Relaxed structures: GeSi2O6

A uniaxial stress strained GeSi2O6 along [100]. Positive strain is tensile. Indices refer to the conventional cell of the ordered crystal (C222). On the hexagonal axes of the simpler crystal in which Si and Ge aren't told apart, [100] is of the type <11-20>. The atoms and the rest of the lattice relaxed, so that the only stress is the imposed one.

GeSi2O6 (C222), -1% uniaxial strain along [100], relaxed in PBE (GPAW) (doubtful):
{"group": "C222", "cell": {"a": 5.145, "b": 9.155, "c": 5.756}, "sites": [["Ge", "2c", 0, 0.5, 0.5], ["O", "4g", 0, 0.2169, 0], ["O", "8l", 0.2111, 0.3955, 0.6736], ["Si", "4k", 0.25, 0.25, 0.835]]}

GeSi2O6 (C222), +1% uniaxial strain along [100], relaxed in PBE (GPAW) (doubtful):
{"group": "C222", "cell": {"a": 5.249, "b": 9.127, "c": 5.693}, "sites": [["Ge", "2c", 0, 0.5, 0.5], ["O", "4g", 0, 0.2184, 0], ["O", "8l", 0.21, 0.3961, 0.6743], ["Si", "4k", 0.25, 0.25, 0.8371]]}

GeSi2O6 (C222), +2% uniaxial strain along [100], relaxed in PBE (GPAW) (doubtful):
{"group": "C222", "cell": {"a": 5.301, "b": 9.112, "c": 5.661}, "sites": [["Ge", "2c", 0, 0.5, 0.5], ["O", "4g", 0, 0.2189, 0], ["O", "8l", 0.2094, 0.3964, 0.6748], ["Si", "4k", 0.25, 0.25, 0.8382]]}

GeSi2O6 (C222), +2% uniaxial strain along [100], other dimensions held, relaxed in PBE (GPAW) (doubtful):
{"group": "C222", "cell": {"a": 5.301, "b": 9.142, "c": 5.725}, "sites": [["Ge", "2c", 0, 0.5, 0.5], ["O", "4g", 0, 0.219, 0], ["O", "8l", 0.207, 0.3956, 0.6751], ["Si", "4k", 0.25, 0.25, 0.8384]]}
